Relaxed structures: CoCuTe4

Films of CoCuTe4 with (001) faces were cut to different thicknesses. Each has the bulk's composition, and bare surfaces. The in-plane lattice was held at the bulk's, and all atoms relaxed.

The (001) surface of CoCuTe4 (P21/c), 6.3 Å film, relaxed in PBEsol (GPAW):
12
Lattice="6.4087 0 0 0 6.3236 0 0 0 17.9869" pbc="T T F"
Te 5.272 0.992 6.537
Te 3.947 4.013 6.567
Co 6.02 3.093 7.642
Cu 3.075 6.241 7.681
Te 2.019 2.356 7.893
Te 0.467 5.438 8.073
Te 5.462 2.276 9.914
Te 3.91 5.518 10.094
Cu 2.854 3.079 10.306
Co 6.318 6.254 10.345
Te 1.982 0.851 11.419
Te 0.657 4.153 11.45

The (001) surface of CoCuTe4 (P21/c), 9.5 Å film, relaxed in PBEsol (GPAW):
18
Lattice="6.4087 0 0 0 6.3236 0 0 0 21.1497" pbc="T T F"
Te 5.369 1.082 6.527
Te 3.961 4.076 6.564
Cu 3.106 0.08 7.549
Co 6.078 3.22 7.584
Te 2.036 2.498 7.994
Te 0.484 5.554 8.145
Te 5.369 2.29 9.74
Te 3.84 5.543 9.877
Co 6.121 0 10.575
Cu 2.917 3.162 10.575
Te 1.993 0.78 11.273
Te 0.465 4.033 11.41
Te 5.35 0.769 13.004
Te 3.797 3.826 13.156
Co 6.164 3.104 13.566
Cu 2.727 6.244 13.601
Te 1.872 2.248 14.586
Te 0.464 5.241 14.622

The (001) surface of CoCuTe4 (P21/c), 12.7 Å film, relaxed in PBEsol (GPAW):
24
Lattice="6.4087 0 0 0 6.3236 0 0 0 24.3126" pbc="T T F"
Te 5.308 1.045 6.534
Te 3.962 4.04 6.546
Cu 3.057 0.028 7.558
Co 6.057 3.175 7.596
Te 2.008 2.444 7.975
Te 0.473 5.5 8.148
Te 5.383 2.228 9.732
Te 3.832 5.485 9.856
Cu 2.878 3.052 10.472
Co 6.131 6.263 10.556
Te 2.001 0.7 11.35
Te 0.448 3.982 11.466
Te 5.289 0.82 12.847
Te 3.737 3.861 12.962
Co 6.015 3.101 13.757
Cu 2.859 6.214 13.841
Te 1.906 2.323 14.457
Te 0.354 5.39 14.58
Te 5.265 2.338 16.164
Te 3.729 5.606 16.338
Co 6.089 0.013 16.717
Cu 2.68 3.19 16.754
Te 1.775 0.878 17.767
Te 0.429 4.206 17.779
